Relaxed structures: AlN

In AlN, every Al atom was replaced by V, Ga, In or Ta. Each began in the structure of AlN, and the atoms and the lattice relaxed within its symmetry.

VN (P63mc), relaxed in r2SCAN (VASP):
{"group": "P6_3mc", "cell": {"a": 2.995, "c": 5.455}, "sites": [["N", "2b", "1/3", "2/3", 0.363], ["V", "2b", "1/3", "2/3", 0.022]]}

VN (P63mc), relaxed in optB88-vdW (SIESTA):
{"group": "P6_3mc", "cell": {"a": 3.014, "c": 5.499}, "sites": [["N", "2b", "1/3", "2/3", 0.363], ["V", "2b", "1/3", "2/3", 0.022]]}

GaN (P63mc), relaxed in optB88-vdW (SIESTA):
{"group": "P6_3mc", "cell": {"a": 3.224, "c": 5.264}, "sites": [["Ga", "2b", "1/3", "2/3", 0.0045], ["N", "2b", "1/3", "2/3", 0.3805]]}

InN (P63mc), relaxed in optB88-vdW (SIESTA):
{"group": "P6_3mc", "cell": {"a": 3.604, "c": 5.842}, "sites": [["In", "2b", "1/3", "2/3", 0.0035], ["N", "2b", "1/3", "2/3", 0.3815]]}

TaN (P63mc), unstable to distortion according to a learned potential, relaxed in r2SCAN+rVV10 (VASP):
{"group": "P6_3mc", "cell": {"a": 3.131, "c": 6.097}, "sites": [["N", "2b", "1/3", "2/3", 0.3536], ["Ta", "2b", "1/3", "2/3", 0.0314]]}

VN (P63mc), held on the lattice of AlN, relaxed in r2SCAN (VASP):
{"group": "P6_3mc", "cell": {"a": 3.105, "c": 4.975}, "sites": [["N", "2b", "1/3", "2/3", 0.3774], ["V", "2b", "1/3", "2/3", 0.0076]]}

VN (P63mc), held on the lattice of AlN, relaxed in PBEsol (VASP):
{"group": "P6_3mc", "cell": {"a": 3.114, "c": 4.984}, "sites": [["N", "2b", "1/3", "2/3", 0.3774], ["V", "2b", "1/3", "2/3", 0.0076]]}

VN (P63mc), held on the lattice of AlN, relaxed in optB88-vdW (SIESTA):
{"group": "P6_3mc", "cell": {"a": 3.138, "c": 5.041}, "sites": [["N", "2b", "1/3", "2/3", 0.3769], ["V", "2b", "1/3", "2/3", 0.0081]]}
